Relaxed structures: AlB5N6

In AlB5N6, every N atom was replaced by P or As. Each began in the structure of AlB5N6, and the atoms and the lattice relaxed within its symmetry.

AlB5N6 (Amm2), unstable to distortion according to a learned potential, relaxed in PBE+D3(BJ) (VASP):
{"group": "Amm2", "cell": {"a": 6.434, "b": 2.59, "c": 13.76}, "sites": [["Al", "2a", 0, 0, 0.3275], ["B", "2a", 0, 0, 0.0043], ["B", "2a", 0, 0, 0.6547], ["B", "2b", 0.5, 0, 0.2247], ["B", "2b", 0.5, 0, 0.5589], ["B", "2b", 0.5, 0, 0.8931], ["N", "2a", 0, 0, 0.2024], ["N", "2a", 0, 0, 0.5531], ["N", "2a", 0, 0, 0.9042], ["N", "2b", 0.5, 0, 0.1146], ["N", "2b", 0.5, 0, 0.4481], ["N", "2b", 0.5, 0, 0.7813]]}

AlB5P6 (Amm2), unstable to distortion according to a learned potential, relaxed in PBE+D3(BJ) (VASP):
{"group": "Amm2", "cell": {"a": 6.881, "b": 3.284, "c": 17.483}, "sites": [["Al", "2a", 0, 0, 0.3258], ["B", "2a", 0, 0, 0.0052], ["B", "2a", 0, 0, 0.655], ["B", "2b", 0.5, 0, 0.2255], ["B", "2b", 0.5, 0, 0.5594], ["B", "2b", 0.5, 0, 0.8931], ["P", "2a", 0, 0, 0.2016], ["P", "2a", 0, 0, 0.5523], ["P", "2a", 0, 0, 0.903], ["P", "2b", 0.5, 0, 0.115], ["P", "2b", 0.5, 0, 0.4488], ["P", "2b", 0.5, 0, 0.7819]]}

AlB5As6 (Amm2), unstable to distortion according to a learned potential, relaxed in PBE+D3(BJ) (VASP):
{"group": "Amm2", "cell": {"a": 7.105, "b": 3.461, "c": 18.365}, "sites": [["Al", "2a", 0, 0, 0.6731], ["As", "2a", 0, 0, 0.0979], ["As", "2a", 0, 0, 0.4472], ["As", "2a", 0, 0, 0.7963], ["As", "2b", 0.5, 0, 0.2187], ["As", "2b", 0.5, 0, 0.5519], ["As", "2b", 0.5, 0, 0.8857], ["B", "2a", 0, 0, 0.3437], ["B", "2a", 0, 0, 0.995], ["B", "2b", 0.5, 0, 0.1076], ["B", "2b", 0.5, 0, 0.4413], ["B", "2b", 0.5, 0, 0.7751]]}
